Relaxed structures from a DFT study of Li on Ga's site in GaN (P63mc)

They can include metastable forms and reference structures, such as a clean host or a free molecule. Learned potentials proposed many of the starting structures, and made any amorphous part.

A periodic cell (Ga35LiN36, charge -1, net moment 1 μB), relaxed in HSE06:
72
Lattice="9.5516 0 0 4.7758 8.2719 0 0 0 10.3689" pbc="T T T"
Ga 6.361 1.879 0.027
Ga 4.787 4.6 0
Ga 12.765 7.321 0.026
Li 9.692 1.922 0.06
N 3.188 1.838 1.952
N 6.368 1.841 1.966
N 9.548 1.833 2.02
N 4.78 4.594 1.955
N 7.963 4.598 1.956
N 11.149 4.594 1.953
N 6.374 7.349 1.956
N 12.741 7.346 1.967
N 9.558 7.352 1.952
Ga 1.565 0.932 2.572
Ga 4.773 0.918 2.587
Ga 7.992 0.934 2.583
Ga 9.552 3.642 2.572
Ga 3.183 3.673 2.585
Ga 6.379 3.683 2.592
Ga 4.79 6.434 2.591
Ga 7.962 6.431 2.583
Ga 11.145 6.425 2.587
N 1.611 0.917 4.55
N 4.784 0.92 4.543
N 3.195 3.681 4.543
N 6.377 3.682 4.546
N 4.787 6.436 4.546
N 7.973 6.439 4.541
N 11.151 6.437 4.543
N 7.959 0.916 4.557
N 9.562 3.691 4.551
Ga 3.19 1.84 5.181
Ga 6.374 1.841 5.176
Ga 9.565 1.844 5.163
Ga 4.785 4.599 5.184
Ga 7.975 4.602 5.184
Ga 11.15 4.596 5.183
Ga 6.383 7.36 5.183
Ga 9.56 7.355 5.186
Ga 12.743 7.353 5.178
N 3.191 1.842 7.129
N 6.364 1.842 7.129
N 9.56 1.838 7.124
N 4.78 4.594 7.137
N 7.959 4.595 7.129
N 11.154 4.592 7.13
N 6.371 7.346 7.129
N 12.741 7.342 7.13
N 9.558 7.352 7.142
Ga 7.974 0.924 7.725
Ga 1.597 0.917 7.806
Ga 4.775 0.922 7.778
Ga 3.187 3.674 7.781
Ga 6.377 3.679 7.777
Ga 9.555 3.675 7.81
Ga 4.786 6.433 7.776
Ga 7.96 6.43 7.786
Ga 11.149 6.424 7.779
N 7.803 0.826 9.658
N 1.655 0.886 9.7
N 4.8 0.925 9.731
N 3.2 3.683 9.733
N 6.379 3.69 9.731
N 9.557 3.743 9.702
N 4.794 6.435 9.731
N 7.969 6.437 9.733
N 11.163 6.444 9.732
Ga 3.157 1.832 10.36
Ga 8.004 4.59 10.362
Ga 11.125 4.572 10.36
Ga 6.386 7.389 10.362
Ga 9.557 7.352 10.363

A periodic cell (Ga35LiN36, net moment 2 μB), relaxed in DD-RSH-CAM:
72
Lattice="9.5516 0 0 4.7758 8.2719 0 0 0 10.3689" pbc="T T T"
Ga 6.342 1.875 0.04
Ga 4.784 4.598 0.002
Ga 7.919 4.622 0.037
Ga 11.203 4.601 0.03
Ga 12.758 7.307 0.025
Ga 9.557 7.354 0.002
Li 9.674 1.78 0.098
N 3.186 1.836 1.954
N 6.365 1.841 1.97
N 9.541 1.849 2.007
N 4.778 4.596 1.954
N 7.958 4.599 1.969
N 11.149 4.593 1.964
N 6.371 7.354 1.955
N 9.557 7.351 1.954
N 12.738 7.35 1.962
Ga 1.567 0.936 2.573
Ga 4.77 0.918 2.594
Ga 7.985 0.935 2.587
Ga 3.191 3.668 2.594
Ga 6.368 3.68 2.603
Ga 9.551 3.653 2.592
Ga 4.787 6.436 2.593
Ga 7.96 6.443 2.594
Ga 11.144 6.434 2.597
N 1.606 0.918 4.547
N 4.781 0.918 4.546
N 3.195 3.679 4.546
N 4.786 6.434 4.546
N 7.969 6.441 4.547
N 11.149 6.437 4.547
N 7.957 0.916 4.558
N 6.373 3.682 4.55
N 9.559 3.69 4.562
Ga 3.189 1.838 5.181
Ga 6.368 1.841 5.173
Ga 9.563 1.837 5.152
Ga 4.782 4.599 5.185
Ga 7.964 4.605 5.175
Ga 11.156 4.599 5.173
Ga 12.744 7.349 5.171
Ga 6.375 7.36 5.182
Ga 9.558 7.356 5.186
N 3.193 1.839 7.131
N 6.366 1.84 7.129
N 9.559 1.828 7.131
N 4.78 4.592 7.141
N 7.958 4.595 7.132
N 11.156 4.593 7.13
N 6.37 7.343 7.132
N 9.558 7.348 7.144
N 12.741 7.337 7.127
Ga 7.966 0.912 7.704
Ga 9.557 3.666 7.704
Ga 1.608 0.909 7.798
Ga 4.779 0.919 7.772
Ga 3.191 3.669 7.773
Ga 6.372 3.674 7.769
Ga 4.785 6.431 7.773
Ga 7.96 6.433 7.776
Ga 11.15 6.428 7.769
N 7.796 0.823 9.655
N 1.655 0.889 9.697
N 4.802 0.918 9.728
N 3.203 3.671 9.73
N 6.375 3.681 9.73
N 9.557 3.885 9.655
N 4.791 6.432 9.73
N 7.974 6.429 9.73
N 11.152 6.429 9.73
Ga 3.165 1.823 10.365
Ga 6.377 7.387 10.365

A periodic cell (Ga35LiN36, charge -2), relaxed in DD-RSH-CAM:
72
Lattice="9.5516 0 0 4.7758 8.2719 0 0 0 10.3689" pbc="T T T"
N 3.19 1.836 1.956
N 6.365 1.835 1.957
N 9.553 1.835 2.03
N 4.778 4.594 1.954
N 7.96 4.595 1.958
N 11.148 4.596 1.957
N 6.372 7.348 1.958
N 9.553 7.35 1.95
N 12.735 7.347 1.957
Ga 1.564 0.936 2.566
Ga 4.777 0.92 2.58
Ga 7.992 0.935 2.565
Ga 9.555 3.639 2.567
Ga 3.182 3.672 2.578
Ga 6.376 3.671 2.578
Ga 4.778 6.439 2.578
Ga 7.959 6.43 2.58
Ga 11.148 6.43 2.58
N 4.785 0.921 4.544
N 3.195 3.681 4.541
N 6.376 3.68 4.541
N 4.785 6.437 4.542
N 7.969 6.438 4.544
N 11.151 6.438 4.544
N 1.612 0.918 4.551
N 7.958 0.917 4.551
N 9.561 3.692 4.552
Ga 3.19 1.839 5.184
Ga 6.379 1.838 5.184
Ga 9.56 1.842 5.172
Ga 4.785 4.599 5.181
Ga 7.973 4.597 5.186
Ga 11.148 4.598 5.185
Ga 6.378 7.362 5.185
Ga 9.56 7.356 5.186
Ga 12.742 7.361 5.185
N 3.192 1.84 7.13
N 6.365 1.839 7.13
N 9.553 1.835 7.121
N 4.779 4.594 7.135
N 7.958 4.595 7.131
N 11.152 4.596 7.131
N 6.37 7.346 7.131
N 12.737 7.345 7.13
N 9.553 7.35 7.141
Ga 1.586 0.924 7.821
Ga 4.778 0.923 7.794
Ga 7.971 0.923 7.82
Ga 3.184 3.673 7.78
Ga 6.374 3.672 7.78
Ga 9.556 3.663 7.821
Ga 4.778 6.437 7.781
Ga 7.957 6.428 7.795
Ga 11.151 6.429 7.795
N 1.655 0.894 9.708
N 4.784 0.93 9.74
N 7.914 0.892 9.709
N 3.199 3.683 9.73
N 6.373 3.681 9.73
N 9.563 3.739 9.709
N 4.784 6.434 9.73
N 7.959 6.431 9.741
N 11.159 6.431 9.741
Ga 9.558 7.354 10.35
Ga 3.155 1.825 10.353
Ga 6.411 1.824 10.353
Li 9.551 1.839 10.365
Ga 4.786 4.6 10.361
Ga 8.002 4.573 10.353
Ga 11.119 4.573 10.353
Ga 6.372 7.399 10.354
Ga 12.746 7.396 10.353

A periodic cell (Ga35LiN36, charge -1, net moment 1 μB), relaxed in DD-RSH-CAM:
72
Lattice="9.5516 0 0 4.7758 8.2719 0 0 0 10.3689" pbc="T T T"
Ga 6.352 1.886 0.031
Ga 4.786 4.6 -0.001
Ga 12.766 7.31 0.03
Li 9.693 1.923 0.062
N 3.188 1.837 1.951
N 6.368 1.841 1.97
N 9.546 1.831 2.021
N 4.78 4.593 1.956
N 7.963 4.597 1.957
N 11.148 4.593 1.952
N 6.373 7.349 1.957
N 12.741 7.347 1.97
N 9.558 7.352 1.953
Ga 1.566 0.932 2.57
Ga 4.772 0.918 2.586
Ga 7.991 0.934 2.588
Ga 9.552 3.642 2.572
Ga 3.183 3.672 2.584
Ga 6.379 3.684 2.592
Ga 4.791 6.434 2.592
Ga 7.962 6.431 2.582
Ga 11.144 6.424 2.587
N 1.612 0.918 4.549
N 4.785 0.921 4.544
N 3.196 3.681 4.542
N 6.378 3.682 4.548
N 4.787 6.437 4.548
N 7.973 6.439 4.541
N 11.152 6.437 4.544
N 7.96 0.916 4.561
N 9.563 3.691 4.55
Ga 3.19 1.84 5.18
Ga 6.374 1.841 5.177
Ga 9.567 1.845 5.162
Ga 4.785 4.599 5.183
Ga 7.976 4.602 5.183
Ga 11.15 4.596 5.181
Ga 6.383 7.36 5.182
Ga 9.56 7.355 5.185
Ga 12.743 7.353 5.178
N 3.191 1.843 7.128
N 6.364 1.842 7.132
N 9.563 1.84 7.124
N 4.78 4.593 7.138
N 7.959 4.595 7.13
N 11.155 4.592 7.13
N 6.371 7.346 7.129
N 12.741 7.341 7.133
N 9.558 7.352 7.142
Ga 7.977 0.925 7.712
Ga 1.598 0.917 7.807
Ga 4.773 0.922 7.777
Ga 3.187 3.674 7.781
Ga 6.377 3.681 7.776
Ga 9.556 3.676 7.81
Ga 4.788 6.433 7.776
Ga 7.96 6.43 7.786
Ga 11.148 6.423 7.778
N 7.792 0.819 9.653
N 1.651 0.887 9.702
N 4.803 0.925 9.731
N 3.199 3.682 9.734
N 6.381 3.692 9.731
N 9.556 3.74 9.703
N 4.797 6.434 9.731
N 7.969 6.437 9.733
N 11.164 6.447 9.732
Ga 3.157 1.829 10.357
Ga 8.006 4.592 10.361
Ga 11.123 4.573 10.357
Ga 6.389 7.391 10.361
Ga 9.556 7.352 10.362
